Relaxed structures: Y4GeBiSe2

The Se and Bi atoms of Y4GeBiSe2 were arranged in different patterns on the sites that they share. All patterns used one cell of 16 atoms with 6 of these sites, and the atoms and the lattice relaxed.

Y4GeBiSe2 (P2/m), relaxed in r2SCAN (VASP):
{"group": "P2/m", "cell": {"a": 7.248, "b": 4.209, "c": 7.356, "beta": 109.5}, "sites": [["Bi", "1f", 0, 0.5, 0.5], ["Ge", "1a", 0, 0, 0], ["Se", "1e", 0.5, 0.5, 0], ["Se", "1g", 0.5, 0, 0.5], ["Y", "2m", 0.2511, 0, 0.7673], ["Y", "2n", 0.242, 0.5, 0.2336]]}

Y4GeBiSe2 (P2/m), relaxed in PBEsol (GPAW):
{"group": "P2/m", "cell": {"a": 7.135, "b": 4.15, "c": 7.259, "beta": 109.49}, "sites": [["Bi", "1f", 0, 0.5, 0.5], ["Ge", "1a", 0, 0, 0], ["Se", "1e", 0.5, 0.5, 0], ["Se", "1g", 0.5, 0, 0.5], ["Y", "2m", 0.2551, 0, 0.7677], ["Y", "2n", 0.2458, 0.5, 0.2354]]}

Y4GeBiSe2 (Imma), Imma order with 62% unlike pairs, relaxed in PBEsol (GPAW):
{"group": "Imma", "cell": {"a": 8.318, "b": 11.779, "c": 8.331}, "sites": [["Bi", "4a", 0, 0, 0], ["Ge", "4d", 0.25, 0.25, 0.75], ["Se", "4b", 0, 0, 0.5], ["Se", "4c", 0.25, 0.25, 0.25], ["Y", "4e", 0, 0.25, 0.5114], ["Y", "4e", 0, 0.25, 0.9913], ["Y", "8g", 0.25, 0.0066, 0.75]]}

Y4GeBiSe2 (Cmmm), relaxed in r2SCAN (VASP):
{"group": "Cmmm", "cell": {"a": 8.464, "b": 11.867, "c": 4.193}, "sites": [["Bi", "2b", 0, 0.5, 0], ["Ge", "2a", 0, 0, 0], ["Se", "4f", 0.25, 0.25, 0.5], ["Y", "4h", 0.232, 0, 0.5], ["Y", "4i", 0, 0.2395, 0]]}

Y4GeBiSe2 (Cmmm), relaxed in PBEsol (GPAW):
{"group": "Cmmm", "cell": {"a": 8.358, "b": 11.707, "c": 4.123}, "sites": [["Bi", "2b", 0, 0.5, 0], ["Ge", "2a", 0, 0, 0], ["Se", "4f", 0.25, 0.25, 0.5], ["Y", "4h", 0.2323, 0, 0.5], ["Y", "4i", 0, 0.2399, 0]]}

Y4GeBiSe2 (Imma), Imma order with 46% unlike pairs, relaxed in r2SCAN (VASP):
{"group": "Imma", "cell": {"a": 8.409, "b": 8.441, "c": 11.923}, "sites": [["Bi", "4b", 0, 0, 0.5], ["Ge", "4d", 0.25, 0.25, 0.75], ["Se", "4a", 0, 0, 0], ["Se", "4c", 0.25, 0.25, 0.25], ["Y", "8h", 0, 0.0124, 0.7542], ["Y", "8i", 0.2411, 0.25, 0.992]]}

Y4GeBiSe2 (Imma), Imma order with 46% unlike pairs, relaxed in PBEsol (GPAW):
{"group": "Imma", "cell": {"a": 8.301, "b": 8.312, "c": 11.751}, "sites": [["Bi", "4a", 0, 0, 0], ["Ge", "4d", 0.25, 0.25, 0.75], ["Se", "4b", 0, 0, 0.5], ["Se", "4c", 0.25, 0.25, 0.25], ["Y", "8h", 0, 0.0094, 0.7448], ["Y", "8i", 0.2389, 0.25, 0.506]]}
